Relaxed structures: MgWO4

In MgWO4, one O atom in 16 (next to 1 W) was replaced by As or Br. All runs used one cell of 24 atoms, in which the atoms and the lattice relaxed.

As substituting for O (next to 1 W) in MgWO4 (P2/c), 1 in 16, spin-polarized, relaxed in HSE06:
24
Lattice="-4.765 -0.3337 -4.9282 4.9245 0.612 -4.9261 -5.4114 -6.8225 0.1489" pbc="T T T"
W -2.452 -4.21 -8.648
Mg -0.186 -1.047 -8.329
O -6.212 -5.793 -7.75
O -1.367 -2.599 -7.396
O -3.514 -3.981 -6.985
O 1.034 -0.509 -6.623
Mg -4.844 -5.307 -6.182
W -2.775 -2.336 -6.123
O -6.386 -4.31 -5.255
O -1.824 -0.962 -5.214
O -1.517 -3.763 -5.063
O 3.371 -0.664 -5.074
O -3.731 -2.733 -4.564
As -8.714 -6.59 -4.509
O 1.164 -2.279 -4.541
O -3.707 -5.37 -4.434
W -2.586 -4.318 -3.622
Mg -0.429 -1.205 -3.618
O -6.14 -5.978 -2.982
O -1.648 -2.543 -2.646
O -3.638 -3.863 -2.139
O 0.922 -0.995 -2.12
Mg -5.195 -4.896 -1.589
W -2.647 -2.279 -1.056

As substituting for O (next to 1 W) in MgWO4 (P2/c), 1 in 16, spin-polarized, relaxed in PBEsol:
24
Lattice="-4.7592 -0.3528 -4.9319 4.915 0.5673 -4.9213 -5.3899 -6.7681 0.1047" pbc="T T T"
W -2.522 -4.232 -8.654
Mg -0.184 -1.113 -8.324
O -6.19 -5.81 -7.784
O -1.358 -2.636 -7.44
O -3.524 -3.973 -7
O 1.042 -0.559 -6.638
Mg -4.855 -5.32 -6.209
W -2.723 -2.304 -6.124
O -6.386 -4.312 -5.276
O -1.75 -0.981 -5.229
O -1.516 -3.795 -5.105
O 3.41 -0.667 -5.102
O -3.711 -2.742 -4.572
As -8.778 -6.543 -4.51
O 1.184 -2.288 -4.529
O -3.737 -5.405 -4.45
W -2.605 -4.325 -3.657
Mg -0.384 -1.199 -3.634
O -6.157 -5.946 -3.046
O -1.61 -2.544 -2.679
O -3.627 -3.855 -2.152
O 0.964 -0.926 -2.139
Mg -5.198 -4.895 -1.646
W -2.591 -2.274 -1.087

As substituting for O (next to 1 W) in MgWO4 (P2/c), 1 in 16, spin-polarized, relaxed in r2SCAN:
24
Lattice="-4.76 -0.3471 -4.9416 4.9089 0.5503 -4.9237 -5.3719 -6.7574 0.0938" pbc="T T T"
W -2.504 -4.246 -8.677
Mg -0.182 -1.116 -8.339
O -6.2 -5.817 -7.789
O -1.352 -2.632 -7.442
O -3.516 -3.982 -7.017
O 1.047 -0.564 -6.652
Mg -4.849 -5.317 -6.223
W -2.731 -2.311 -6.139
O -6.365 -4.295 -5.289
O -1.751 -0.986 -5.244
O -1.516 -3.803 -5.105
O 3.41 -0.67 -5.11
As -8.742 -6.525 -4.558
O -3.714 -2.746 -4.59
O -3.733 -5.413 -4.458
O 1.187 -2.292 -4.548
W -2.603 -4.342 -3.663
Mg -0.38 -1.2 -3.644
O -6.146 -5.939 -3.035
O -1.602 -2.533 -2.679
O -3.62 -3.854 -2.169
O 0.965 -0.952 -2.15
Mg -5.2 -4.862 -1.647
W -2.581 -2.253 -1.092

As substituting for O (next to 1 W) in MgWO4 (P2/c), 1 in 16, spin-polarized, relaxed in r2SCAN+D3(BJ):
24
Lattice="-4.7397 -0.3362 -4.9393 4.878 0.5269 -4.9116 -5.3251 -6.6957 0.0817" pbc="T T T"
W -2.478 -4.21 -8.668
Mg -0.188 -1.109 -8.334
O -6.167 -5.783 -7.782
O -1.34 -2.614 -7.434
O -3.506 -3.954 -7.008
O 1.037 -0.567 -6.649
Mg -4.823 -5.286 -6.218
W -2.727 -2.296 -6.14
O -6.315 -4.244 -5.294
O -1.753 -0.959 -5.236
O -1.5 -3.777 -5.1
O 3.406 -0.658 -5.119
As -8.668 -6.475 -4.566
O -3.703 -2.729 -4.589
O -3.718 -5.39 -4.452
O 1.185 -2.276 -4.543
W -2.585 -4.319 -3.661
Mg -0.372 -1.185 -3.653
O -6.105 -5.891 -3.03
O -1.584 -2.512 -2.691
O -3.593 -3.826 -2.166
O 0.969 -0.934 -2.157
Mg -5.157 -4.841 -1.641
W -2.556 -2.224 -1.103

Br substituting for O (next to 1 W) in MgWO4 (P2/c), 1 in 16, spin-polarized, relaxed in HSE06:
24
Lattice="-4.7443 -0.266 -4.9062 5.0339 0.3261 -5.0225 -5.2443 -6.399 0.0904" pbc="T T T"
W -2.228 -4.006 -8.595
Mg -0.006 -1.183 -8.395
O -6.159 -5.636 -7.761
O -1.226 -2.641 -7.568
O -3.374 -3.808 -7.036
O 1.302 -0.688 -6.825
Mg -4.769 -5.112 -6.238
W -2.55 -2.145 -6.04
O -1.228 -1.152 -5.403
O -6.276 -4.048 -5.31
O 3.638 -0.75 -5.274
O -1.518 -3.783 -5.165
O -3.588 -2.558 -4.564
O 1.433 -2.344 -4.648
Br -8.851 -5.991 -4.545
O -3.714 -5.307 -4.453
W -2.559 -4.261 -3.672
Mg -0.119 -1.229 -3.695
O -6.157 -5.653 -3.032
O -1.482 -2.463 -2.725
O -3.582 -3.726 -2.2
O 1.208 -0.89 -2.203
Mg -5.218 -4.555 -1.553
W -2.437 -2.141 -1.157

Br substituting for O (next to 1 W) in MgWO4 (P2/c), 1 in 16, spin-polarized, relaxed in PBEsol:
24
Lattice="-4.7389 -0.2452 -4.9508 4.9917 0.2756 -5.0317 -5.1803 -6.2653 0.0549" pbc="T T T"
W -2.24 -3.922 -8.652
Mg -0.023 -1.179 -8.451
O -6.124 -5.555 -7.839
O -1.235 -2.595 -7.611
O -3.361 -3.741 -7.083
O 1.291 -0.681 -6.882
Mg -4.764 -5.068 -6.289
W -2.539 -2.067 -6.065
O -1.176 -1.079 -5.462
O -6.243 -3.966 -5.36
O 3.641 -0.736 -5.32
O -1.513 -3.732 -5.212
O 1.424 -2.314 -4.674
Br -8.777 -5.871 -4.612
O -3.583 -2.525 -4.583
O -3.726 -5.287 -4.482
W -2.557 -4.212 -3.714
Mg -0.083 -1.159 -3.742
O -6.137 -5.561 -3.095
O -1.449 -2.429 -2.779
O -3.558 -3.674 -2.215
O 1.199 -0.839 -2.21
Mg -5.2 -4.536 -1.592
W -2.397 -2.091 -1.208

Br substituting for O (next to 1 W) in MgWO4 (P2/c), 1 in 16, spin-polarized, relaxed in r2SCAN:
24
Lattice="-4.7388 -0.2495 -4.9507 4.9983 0.2577 -5.0368 -5.1745 -6.2733 0.0445" pbc="T T T"
W -2.233 -3.955 -8.658
Mg -0.008 -1.202 -8.464
O -6.129 -5.586 -7.847
O -1.219 -2.615 -7.613
O -3.364 -3.77 -7.09
O 1.297 -0.715 -6.89
Mg -4.763 -5.091 -6.3
W -2.532 -2.094 -6.077
O -1.187 -1.1 -5.455
O -6.234 -3.972 -5.378
O 3.65 -0.748 -5.331
O -1.513 -3.758 -5.214
O 1.44 -2.326 -4.678
Br -8.783 -5.874 -4.632
O -3.58 -2.539 -4.602
O -3.722 -5.317 -4.495
W -2.559 -4.247 -3.723
Mg -0.073 -1.16 -3.748
O -6.121 -5.553 -3.086
O -1.438 -2.417 -2.779
O -3.551 -3.693 -2.238
O 1.218 -0.861 -2.215
Mg -5.199 -4.503 -1.591
W -2.38 -2.087 -1.211

Br substituting for O (next to 1 W) in MgWO4 (P2/c), 1 in 16, spin-polarized, relaxed in r2SCAN+D3(BJ):
24
Lattice="-4.7173 -0.2354 -4.9652 4.9564 0.2099 -5.0316 -5.107 -6.1619 0.0148" pbc="T T T"
W -2.23 -3.903 -8.671
Mg -0.005 -1.211 -8.485
O -6.082 -5.525 -7.885
O -1.206 -2.584 -7.615
O -3.35 -3.727 -7.101
O 1.293 -0.733 -6.913
Mg -4.744 -5.056 -6.318
W -2.506 -2.052 -6.086
O -1.158 -1.052 -5.476
O -6.184 -3.902 -5.405
O 3.647 -0.743 -5.362
O -1.499 -3.72 -5.232
Br -8.704 -5.767 -4.676
O 1.442 -2.303 -4.684
O -3.555 -2.517 -4.613
O -3.709 -5.298 -4.508
Mg -0.037 -1.107 -3.772
W -2.546 -4.215 -3.746
O -6.08 -5.461 -3.109
O -1.403 -2.38 -2.808
O -3.517 -3.655 -2.255
O 1.218 -0.841 -2.211
Mg -5.167 -4.453 -1.61
W -2.332 -2.045 -1.244
